Relaxed structures: FeNbTe3

In FeNbTe3, the spins of the Fe atoms were started parallel, alternating in sign from one plane of Fe to the next, or absent. Indices refer to the conventional cell of the ordered crystal (P21/m). The atoms, the lattice and the sizes of the moments relaxed in each state.

FeNbTe3 (P21/m), spins ferromagnetic, relaxed in PBE+D3(BJ) (GPAW):
{"group": "P2_1/m", "cell": {"a": 7.328, "b": 3.425, "c": 10.028, "beta": 109.4}, "sites": [["Fe", "2e", 0.1127, 0.25, 0.0855], ["Nb", "2e", 0.3316, 0.75, 0.3011], ["Te", "2e", 0.0706, 0.25, 0.8177], ["Te", "2e", 0.2687, 0.25, 0.5074], ["Te", "2e", 0.4802, 0.25, 0.1508]]}

FeNbTe3 (P21/m), spins alternating (010) planes, relaxed in PBE+D3(BJ) (GPAW):
{"group": "P2_1/m", "cell": {"a": 7.299, "b": 3.516, "c": 9.865, "beta": 108.6}, "sites": [["Fe", "2e", 0.1238, 0.75, 0.092], ["Nb", "2e", 0.3393, 0.25, 0.3059], ["Te", "2e", 0.0673, 0.75, 0.8236], ["Te", "2e", 0.2664, 0.75, 0.5079], ["Te", "2e", 0.4886, 0.75, 0.155]]}

FeNbTe3 (P21/m), no spin, relaxed in PBE+D3(BJ) (GPAW):
{"group": "P2_1/m", "cell": {"a": 7.182, "b": 3.487, "c": 9.87, "beta": 108.77}, "sites": [["Fe", "2e", 0.1224, 0.25, 0.0943], ["Nb", "2e", 0.343, 0.75, 0.3102], ["Te", "2e", 0.0681, 0.25, 0.8317], ["Te", "2e", 0.2555, 0.25, 0.5074], ["Te", "2e", 0.4896, 0.25, 0.1562]]}
